Monoclinic LaWO4 from first principles

This crystal was derived from LaMoO4 (C2/c) by replacing Mo by W.

Method
r2SCAN: meta-GGA DFT (VASP), gave the structure
MACE-MPA-0: machine-learned potential, relaxed for itself
vdW-DF2: plane-wave DFT (VASP), at the r2SCAN geometry

Computing times, on virtual CPUs of a shared Intel Xeon server
Method | k-points | One run
r2SCAN (VASP) | 7×7×9 | not given
r2SCAN (GPAW) | 7×7×9 | 56 min on 8 CPUs
vdW-DF2 (VASP) | 7×7×9 | not given
MACE-MPA-0 | n/a | under 1 s on 1 CPU
One run is the wall time to compute the 12-atom cell from scratch, at fixed geometry with those k-points, plus any analysis of its bands, orbitals and charges, which differs between methods.

vdW-DF2 is the second nonlocal van der Waals functional, made for molecules. The density of states is a broadened average over interpolated bands, and can be 20% or more from the value at the Fermi level itself.

Properties
Property | Method and value
Formation energy (eV/atom) | r2SCAN gives −2.912
Volume per atom (Å³) | r2SCAN gives 13.63, MACE-MPA-0 gives 14.14
Bulk modulus (GPa) | MACE-MPA-0 gives 122
Density of states within 0.4 eV of E_F (states/eV per atom) | r2SCAN gives 0.41, vdW-DF2 gives 0.47

It has no band gap in r2SCAN, and the states at the Fermi level are mainly W d.

Stability
At 0 K, MACE-MPA-0 finds no imaginary vibration in a supercell of 24 atoms.

Structure
The crystal is monoclinic (C2/c). Its primitive cell in POSCAR format:
LaWO4
1.0
3.4976 -5.8097 0.007
3.4976 5.8097 0.007
-3.1753 0 4.0192
O W La
8 2 2
Direct
0.8147 0.4146 0.6183
0.1853 0.5854 0.3817
0.5854 0.1853 0.8817
0.4146 0.8147 0.1183
0.7576 0.703 0.2039
0.2424 0.297 0.7961
0.297 0.2424 0.2961
0.703 0.7576 0.7039
0.4112 0.5888 0.25
0.5888 0.4112 0.75
0.8658 0.1342 0.25
0.1342 0.8658 0.75